Relaxed structures: TaRu2Pt

In TaRu2Pt, every Pt atom was replaced by Al, Cu or Ag. Each began in the structure of TaRu2Pt, and the atoms and the lattice relaxed within its symmetry.

TaRu2Pt (I-4m2), relaxed in PBEsol (our DFT code):
{"group": "I-4m2", "cell": {"a": 3.871, "c": 7.8}, "sites": [["Pt", "2c", 0, 0.5, 0.25], ["Ru", "2b", 0, 0, 0.5], ["Ru", "2d", 0, 0.5, 0.75], ["Ta", "2a", 0, 0, 0]]}

TaRu2Pt (I-4m2), relaxed in r2SCAN+rVV10 (our DFT code):
{"group": "I-4m2", "cell": {"a": 3.879, "c": 7.81}, "sites": [["Pt", "2c", 0, 0.5, 0.25], ["Ru", "2b", 0, 0, 0.5], ["Ru", "2d", 0, 0.5, 0.75], ["Ta", "2a", 0, 0, 0]]}

TaRu2Pt (I-4m2), relaxed in r2SCAN-L (VASP):
{"group": "I-4m2", "cell": {"a": 3.914, "c": 7.88}, "sites": [["Pt", "2c", 0, 0.5, 0.25], ["Ru", "2b", 0, 0, 0.5], ["Ru", "2d", 0, 0.5, 0.75], ["Ta", "2a", 0, 0, 0]]}

TaRu2Pt (I-4m2), relaxed in HSE06 (our DFT code):
{"group": "I-4m2", "cell": {"a": 3.877, "c": 7.794}, "sites": [["Pt", "2c", 0, 0.5, 0.25], ["Ru", "2b", 0, 0, 0.5], ["Ru", "2d", 0, 0.5, 0.75], ["Ta", "2a", 0, 0, 0]]}

TaRu2Pt (I-4m2), relaxed in LDA (SIESTA):
{"group": "I-4m2", "cell": {"a": 3.846, "c": 7.753}, "sites": [["Pt", "2c", 0, 0.5, 0.25], ["Ru", "2b", 0, 0, 0.5], ["Ru", "2d", 0, 0.5, 0.75], ["Ta", "2a", 0, 0, 0]]}

TaRu2Al (I-4m2), unstable to distortion according to a learned potential, relaxed in PBEsol (our DFT code):
{"group": "I-4m2", "cell": {"a": 3.666, "c": 8.627}, "sites": [["Al", "2c", 0, 0.5, 0.25], ["Ru", "2b", 0, 0, 0.5], ["Ru", "2d", 0, 0.5, 0.75], ["Ta", "2a", 0, 0, 0]]}

TaRu2Al (I-4m2), unstable to distortion according to a learned potential, relaxed in r2SCAN+rVV10 (our DFT code):
{"group": "I-4m2", "cell": {"a": 3.667, "c": 8.658}, "sites": [["Al", "2c", 0, 0.5, 0.25], ["Ru", "2b", 0, 0, 0.5], ["Ru", "2d", 0, 0.5, 0.75], ["Ta", "2a", 0, 0, 0]]}

TaRu2Al (I-4m2), unstable to distortion according to a learned potential, relaxed in r2SCAN-L (VASP):
{"group": "I-4m2", "cell": {"a": 3.697, "c": 8.692}, "sites": [["Al", "2c", 0, 0.5, 0.25], ["Ru", "2b", 0, 0, 0.5], ["Ru", "2d", 0, 0.5, 0.75], ["Ta", "2a", 0, 0, 0]]}

TaRu2Al (I-4m2), unstable to distortion according to a learned potential, relaxed in HSE06 (our DFT code):
{"group": "I-4m2", "cell": {"a": 3.655, "c": 8.679}, "sites": [["Al", "2c", 0, 0.5, 0.25], ["Ru", "2b", 0, 0, 0.5], ["Ru", "2d", 0, 0.5, 0.75], ["Ta", "2a", 0, 0, 0]]}

TaRu2Al (I-4m2), unstable to distortion according to a learned potential, relaxed in LDA (SIESTA):
{"group": "I-4m2", "cell": {"a": 3.644, "c": 8.563}, "sites": [["Al", "2c", 0, 0.5, 0.25], ["Ru", "2b", 0, 0, 0.5], ["Ru", "2d", 0, 0.5, 0.75], ["Ta", "2a", 0, 0, 0]]}

TaRu2Cu (I-4m2), relaxed in PBEsol (our DFT code):
{"group": "I-4m2", "cell": {"a": 3.738, "c": 7.948}, "sites": [["Cu", "2c", 0, 0.5, 0.25], ["Ru", "2b", 0, 0, 0.5], ["Ru", "2d", 0, 0.5, 0.75], ["Ta", "2a", 0, 0, 0]]}

TaRu2Cu (I-4m2), relaxed in r2SCAN+rVV10 (our DFT code):
{"group": "I-4m2", "cell": {"a": 3.739, "c": 7.98}, "sites": [["Cu", "2c", 0, 0.5, 0.25], ["Ru", "2b", 0, 0, 0.5], ["Ru", "2d", 0, 0.5, 0.75], ["Ta", "2a", 0, 0, 0]]}

TaRu2Cu (I-4m2), relaxed in r2SCAN-L (VASP):
{"group": "I-4m2", "cell": {"a": 3.776, "c": 8.04}, "sites": [["Cu", "2c", 0, 0.5, 0.25], ["Ru", "2b", 0, 0, 0.5], ["Ru", "2d", 0, 0.5, 0.75], ["Ta", "2a", 0, 0, 0]]}

TaRu2Cu (I-4m2), relaxed in HSE06 (our DFT code):
{"group": "I-4m2", "cell": {"a": 3.737, "c": 8.011}, "sites": [["Cu", "2c", 0, 0.5, 0.25], ["Ru", "2b", 0, 0, 0.5], ["Ru", "2d", 0, 0.5, 0.75], ["Ta", "2a", 0, 0, 0]]}

TaRu2Cu (I-4m2), relaxed in LDA (SIESTA):
{"group": "I-4m2", "cell": {"a": 3.712, "c": 7.891}, "sites": [["Cu", "2c", 0, 0.5, 0.25], ["Ru", "2b", 0, 0, 0.5], ["Ru", "2d", 0, 0.5, 0.75], ["Ta", "2a", 0, 0, 0]]}

TaRu2Ag (I-4m2), relaxed in PBEsol (our DFT code):
{"group": "I-4m2", "cell": {"a": 3.841, "c": 8.101}, "sites": [["Ag", "2c", 0, 0.5, 0.25], ["Ru", "2b", 0, 0, 0.5], ["Ru", "2d", 0, 0.5, 0.75], ["Ta", "2a", 0, 0, 0]]}

TaRu2Ag (I-4m2), relaxed in r2SCAN+rVV10 (our DFT code):
{"group": "I-4m2", "cell": {"a": 3.846, "c": 8.131}, "sites": [["Ag", "2c", 0, 0.5, 0.25], ["Ru", "2b", 0, 0, 0.5], ["Ru", "2d", 0, 0.5, 0.75], ["Ta", "2a", 0, 0, 0]]}

TaRu2Ag (I-4m2), relaxed in r2SCAN-L (VASP):
{"group": "I-4m2", "cell": {"a": 3.882, "c": 8.21}, "sites": [["Ag", "2c", 0, 0.5, 0.25], ["Ru", "2b", 0, 0, 0.5], ["Ru", "2d", 0, 0.5, 0.75], ["Ta", "2a", 0, 0, 0]]}

TaRu2Ag (I-4m2), relaxed in HSE06 (our DFT code):
{"group": "I-4m2", "cell": {"a": 3.845, "c": 8.139}, "sites": [["Ag", "2c", 0, 0.5, 0.25], ["Ru", "2b", 0, 0, 0.5], ["Ru", "2d", 0, 0.5, 0.75], ["Ta", "2a", 0, 0, 0]]}

TaRu2Ag (I-4m2), relaxed in LDA (SIESTA):
{"group": "I-4m2", "cell": {"a": 3.816, "c": 8.049}, "sites": [["Ag", "2c", 0, 0.5, 0.25], ["Ru", "2b", 0, 0, 0.5], ["Ru", "2d", 0, 0.5, 0.75], ["Ta", "2a", 0, 0, 0]]}

TaRu2Cu (I-4m2), held on the lattice of TaRu2Pt, spin-polarized, relaxed in r2SCAN (our DFT code):
{"group": "I-4m2", "cell": {"a": 3.89, "c": 7.832}, "sites": [["Cu", "2c", 0, 0.5, 0.25], ["Ru", "2b", 0, 0, 0.5], ["Ru", "2d", 0, 0.5, 0.75], ["Ta", "2a", 0, 0, 0]]}

TaRu2Cu (I-4m2), held on the lattice of TaRu2Pt, spin-polarized, relaxed in PBEsol (our DFT code):
{"group": "I-4m2", "cell": {"a": 3.871, "c": 7.8}, "sites": [["Cu", "2c", 0, 0.5, 0.25], ["Ru", "2b", 0, 0, 0.5], ["Ru", "2d", 0, 0.5, 0.75], ["Ta", "2a", 0, 0, 0]]}

TaRu2Cu (I-4m2), held on the lattice of TaRu2Pt, spin-polarized, relaxed in r2SCAN+rVV10 (our DFT code):
{"group": "I-4m2", "cell": {"a": 3.879, "c": 7.81}, "sites": [["Cu", "2c", 0, 0.5, 0.25], ["Ru", "2b", 0, 0, 0.5], ["Ru", "2d", 0, 0.5, 0.75], ["Ta", "2a", 0, 0, 0]]}

TaRu2Cu (I-4m2), held on the lattice of TaRu2Pt, spin-polarized, relaxed in r2SCAN-L (VASP):
{"group": "I-4m2", "cell": {"a": 3.914, "c": 7.88}, "sites": [["Cu", "2c", 0, 0.5, 0.25], ["Ru", "2b", 0, 0, 0.5], ["Ru", "2d", 0, 0.5, 0.75], ["Ta", "2a", 0, 0, 0]]}

TaRu2Cu (I-4m2), held on the lattice of TaRu2Pt, spin-polarized, relaxed in HSE06 (our DFT code):
{"group": "I-4m2", "cell": {"a": 3.876, "c": 7.796}, "sites": [["Cu", "2c", 0, 0.5, 0.25], ["Ru", "2b", 0, 0, 0.5], ["Ru", "2d", 0, 0.5, 0.75], ["Ta", "2a", 0, 0, 0]]}

TaRu2Cu (I-4m2), held on the lattice of TaRu2Pt, spin-polarized, relaxed in LDA (SIESTA):
{"group": "I-4m2", "cell": {"a": 3.846, "c": 7.753}, "sites": [["Cu", "2c", 0, 0.5, 0.25], ["Ru", "2b", 0, 0, 0.5], ["Ru", "2d", 0, 0.5, 0.75], ["Ta", "2a", 0, 0, 0]]}
